CaMnSSe (R3m)

CaMnSSe was modelled from CdMnSSe (Cm; itself made from MnS by substitution) by replacing Cd by Ca.

Structure relaxed by PBEsol in the program Quantum ESPRESSO. Relaxed separately: the machine-learned potential PET-OMat-S.

Computing times, on virtual CPUs of a shared server
Method | k-points | One run
PBEsol (Quantum ESPRESSO) | 11×11×11 | 84 s on 8 CPUs
PET-OMat-S | n/a | under 1 s on 1 CPU
One run is the wall time to compute the 4-atom cell from scratch, at fixed geometry with those k-points, plus any analysis of its bands, orbitals and charges, which differs between methods.

The formation energy's elemental references include antiferromagnetic fcc Mn and the S8 molecule. Bulk CaMnSSe was computed with parallel spins. At its relaxed geometry under PBEsol, one antiparallel start ends about 30 meV per magnetic atom lower, so the moment, gap and stability given are not the ground state's.

The crystal is trigonal (R3m). Its primitive cell in extended XYZ format, in Å:
4
Lattice="3.3702 -1.9458 0.0062 3.3702 1.9458 0.0062 -2.2584 0 6.2826" pbc="T T T"
S 4.49 0 1.735
Mn 2.241 0 3.078
Se -0.008 0 4.549
Ca 0 0 0.081

Ca has 3 S at 2.78 and 3 Se at 2.89 Å; Mn has 3 S at 2.62 and 3 Se at 2.69 Å.

At 0 K, PET-OMat-S finds no imaginary vibration in a supercell of 32 atoms.

Property | PBEsol | PET-OMat-S
Formation energy (eV/atom) | −1.207 | −1.232
Spin moment per atom (μB) | 1.25 | n/a
Volume per atom (Å³) | 20.61 | 21.69
Bulk modulus (GPa) | n/a | 61

It has no band gap in PBEsol.